Relaxed structures: Rb4KNaAs2

In Rb4KNaAs2, a fraction x of the Rb atoms was replaced by Cs. Every composition used one cell of 8 atoms with 4 of these sites, and the atoms and the lattice relaxed.

Rb4KNaAs2 (P-6m2), relaxed in HSE06 (VASP):
{"group": "P-6m2", "cell": {"a": 5.694, "c": 11.04}, "sites": [["As", "1a", 0, 0, 0], ["As", "1d", "1/3", "2/3", 0.5], ["K", "1e", "2/3", "1/3", 0], ["Na", "1f", "2/3", "1/3", 0.5], ["Rb", "2g", 0, 0, 0.336], ["Rb", "2h", "1/3", "2/3", 0.1659]]}

CsRb3KNaAs2 (P3m1), relaxed in PBEsol (VASP):
{"group": "P3m1", "cell": {"a": 5.654, "c": 11.064}, "sites": [["As", "1b", "1/3", "2/3", 0.996], ["As", "1c", "2/3", "1/3", 0.5043], ["Cs", "1b", "1/3", "2/3", 0.337], ["K", "1a", 0, 0, 0.9928], ["Na", "1a", 0, 0, 0.509], ["Rb", "1b", "1/3", "2/3", 0.6665], ["Rb", "1c", "2/3", "1/3", 0.1628], ["Rb", "1c", "2/3", "1/3", 0.8317]]}

CsRb3KNaAs2 (P3m1), relaxed in r2SCAN (VASP):
{"group": "P3m1", "cell": {"a": 5.696, "c": 11.24}, "sites": [["As", "1b", "1/3", "2/3", 0.9953], ["As", "1c", "2/3", "1/3", 0.5066], ["Cs", "1b", "1/3", "2/3", 0.3373], ["K", "1a", 0, 0, 0.9908], ["Na", "1a", 0, 0, 0.5108], ["Rb", "1b", "1/3", "2/3", 0.6661], ["Rb", "1c", "2/3", "1/3", 0.1608], ["Rb", "1c", "2/3", "1/3", 0.8324]]}

Cs2Rb2KNaAs2 (P3m1), relaxed in PBEsol (VASP):
{"group": "P3m1", "cell": {"a": 5.664, "c": 11.251}, "sites": [["As", "1b", "1/3", "2/3", 0.001], ["As", "1c", "2/3", "1/3", 0.4996], ["Cs", "1b", "1/3", "2/3", 0.3356], ["Cs", "1c", "2/3", "1/3", 0.8344], ["K", "1a", 0, 0, 0.9988], ["Na", "1a", 0, 0, 0.5037], ["Rb", "1b", "1/3", "2/3", 0.6619], ["Rb", "1c", "2/3", "1/3", 0.1652]]}

Cs2Rb2KNaAs2 (P3m1), relaxed in r2SCAN (VASP):
{"group": "P3m1", "cell": {"a": 5.709, "c": 11.474}, "sites": [["As", "1b", "1/3", "2/3", 0.0024], ["As", "1c", "2/3", "1/3", 0.5013], ["Cs", "1b", "1/3", "2/3", 0.3355], ["Cs", "1c", "2/3", "1/3", 0.8349], ["K", "1a", 0, 0, 0.9979], ["Na", "1a", 0, 0, 0.504], ["Rb", "1b", "1/3", "2/3", 0.6604], ["Rb", "1c", "2/3", "1/3", 0.1636]]}

Cs3RbKNaAs2 (P3m1), relaxed in PBEsol (VASP):
{"group": "P3m1", "cell": {"a": 5.668, "c": 11.439}, "sites": [["As", "1b", "1/3", "2/3", 0.9959], ["As", "1c", "2/3", "1/3", 0.5039], ["Cs", "1b", "1/3", "2/3", 0.3395], ["Cs", "1c", "2/3", "1/3", 0.163], ["Cs", "1c", "2/3", "1/3", 0.8327], ["K", "1a", 0, 0, 0.9937], ["Na", "1a", 0, 0, 0.5081], ["Rb", "1b", "1/3", "2/3", 0.6632]]}

Cs3RbKNaAs2 (P3m1), relaxed in r2SCAN (VASP):
{"group": "P3m1", "cell": {"a": 5.716, "c": 11.72}, "sites": [["As", "1b", "1/3", "2/3", 0.9955], ["As", "1c", "2/3", "1/3", 0.506], ["Cs", "1b", "1/3", "2/3", 0.341], ["Cs", "1c", "2/3", "1/3", 0.1611], ["Cs", "1c", "2/3", "1/3", 0.8326], ["K", "1a", 0, 0, 0.9923], ["Na", "1a", 0, 0, 0.5096], ["Rb", "1b", "1/3", "2/3", 0.662]]}

Cs4KNaAs2 (P-6m2), relaxed in PBEsol (VASP):
{"group": "P-6m2", "cell": {"a": 5.675, "c": 11.615}, "sites": [["As", "1a", 0, 0, 0], ["As", "1d", "1/3", "2/3", 0.5], ["Cs", "2g", 0, 0, 0.3377], ["Cs", "2h", "1/3", "2/3", 0.1641], ["K", "1e", "2/3", "1/3", 0], ["Na", "1f", "2/3", "1/3", 0.5]]}

Cs4KNaAs2 (P-6m2), relaxed in r2SCAN (VASP):
{"group": "P-6m2", "cell": {"a": 5.735, "c": 11.918}, "sites": [["As", "1a", 0, 0, 0], ["As", "1d", "1/3", "2/3", 0.5], ["Cs", "2g", 0, 0, 0.3386], ["Cs", "2h", "1/3", "2/3", 0.163], ["K", "1e", "2/3", "1/3", 0], ["Na", "1f", "2/3", "1/3", 0.5]]}
